Computed properties of LiYTa (P63/mmc)

This crystal was built from LiScTa (P63/mmc; itself made from Ti2Ga by substitution) by replacing Sc by Y.

How was it computed?
The DFT code relaxed the cell in PBE, with the DFT code's soft PAW datasets, plane waves to 420 eV, Gaussian smearing of 0.1 eV. A copy was also relaxed with the machine-learned potential PET-OMat-S and r2SCAN.

Computing times, on virtual CPUs of a shared Intel Xeon (Granite Rapids) server
Method | k-points | One run
PBE | 10×10×8 | 36 s on 1 CPU
r2SCAN | 10×10×8 | 88 s on 1 CPU
PET-OMat-S | n/a | under 1 s on 1 CPU
One run is the wall time to compute the 6-atom cell from scratch, at fixed geometry with those k-points, plus any analysis of its bands, orbitals and charges, which differs between methods.

A machine-learned potential finds that this structure, once disturbed, distorts and gains at least 29 meV per atom. The density of states is a broadened average over interpolated bands, and can be 20% or more from the value at the Fermi level itself.

Where are the atoms?
data_LiYTa
_symmetry_space_group_name_H-M 'P63/mmc'
_symmetry_Int_Tables_number 194
_cell_length_a 5.179
_cell_length_b 5.179
_cell_length_c 5.46
_cell_angle_alpha 90
_cell_angle_beta 90
_cell_angle_gamma 120
loop_
_atom_site_label
_atom_site_fract_x
_atom_site_fract_y
_atom_site_fract_z
Li1 0.3333 0.6667 0.25
Y1 0.6667 0.3333 0.25
Ta1 0 0 0

What does the calculation predict?
Property | PBE | PET-OMat-S | r2SCAN
Formation energy (eV/atom) | 0.438 | 0.453 | 0.489
Volume per atom (Å³) | 21.14 | 20.90 | 21.18
Bulk modulus (GPa) | n/a | 62 | n/a
Density of states at E_F (states/eV per atom) | 1.26 | n/a | 1.12

It has no band gap in PBE, and the states at the Fermi level are mainly Ta d and Y d.

What is known of its stability?
At 0 K, PET-OMat-S finds it unstable, with imaginary vibration in a supercell of 48 atoms (down to 64i cm⁻¹). In PBE it is unstable against its elements.